Trigonal Ta2VWC2 from first principles

Ta2VWC2 was built from Ta2VMoC2 (P3m1; itself made from Ta2C by substitution) by replacing Mo by W.

Method
Structure relaxed by PBEsol in a DFT program. Relaxed separately: the machine-learned potential MACE-MPA-0.

Computing times, on virtual CPUs of a shared Intel Xeon (Granite Rapids) server
Method | k-points | One run
PBEsol | 13×13×4 | 55 s on 1 CPU
r2SCAN | 13×13×4 | 2.8 min on 2 CPUs
MACE-MPA-0 | n/a | under 1 s on 1 CPU
One run is the wall time to compute the 6-atom cell from scratch, at fixed geometry with those k-points, plus any analysis of its bands, orbitals and charges, which differs between methods.

The formation energy's elemental references include diamond-cubic C. The plasma energy is the unscreened one, from the bands' slopes on the Fermi surface, which was sampled on a fine grid of its own, and not on the k-mesh. It is not the plasmon's energy, which is shifted by transitions between bands. Among metals that have been measured, Drude fits to optical data mostly come within 10% of such values for simple and noble metals. They are up to about 40% lower for transition metals and their compounds, and lower still for strongly correlated ones. The mean over directions is a root mean square. Spin-orbit coupling can matter with Ta and W: in tests on metals with 5d elements, it lowered the plasma energy by 5% typically and 17% at most. The product ρλ of resistivity and mean free path follows from the Fermi surface alone, which was sampled on a fine grid of its own, and not on the k-mesh. It assumes one mean free path λ for all electrons, and gives neither ρ nor λ by itself. The smaller it is, the less resistivity a thin film's or wire's surfaces add. As a guide to real films it is rough: among metals that have been measured, fits to resistivity against thickness match it for some, and are larger for most, at times tenfold. The mean over directions is a harmonic one. Spin-orbit coupling can matter with Ta and W: in tests on W and Pt, it raised ρλ by 10 to 25%.

Structure
The crystal is trigonal (P3m1). Its primitive cell in POSCAR format:
Ta2VWC2
1.0
3.0354 0 0
-1.5177 2.6288 0
0 0 9.4422
C V W Ta
2 1 1 2
Direct
0.3333 0.6667 0.9976
0.3333 0.6667 0.5075
0.6667 0.3333 0.6182
0 0 0.3815
0.6667 0.3333 0.1307
0 0 0.8645

Properties
Formation energy (eV/atom): PBEsol gives −0.492, MACE-MPA-0 gives −0.457
Volume per atom (Å³): PBEsol gives 12.56, MACE-MPA-0 gives 12.88
Drude plasma energy (mean over directions), in eV: PBEsol gives 4.39
Resistivity times mean free path, ρλ (mean over directions), in 10⁻¹⁶ Ω m²: PBEsol gives 12.9

It has no band gap in PBEsol, and the states at the Fermi level are mainly Ta d, V d and W d.

Stability
At 0 K, MACE-MPA-0 finds no imaginary vibration in a supercell of 24 atoms.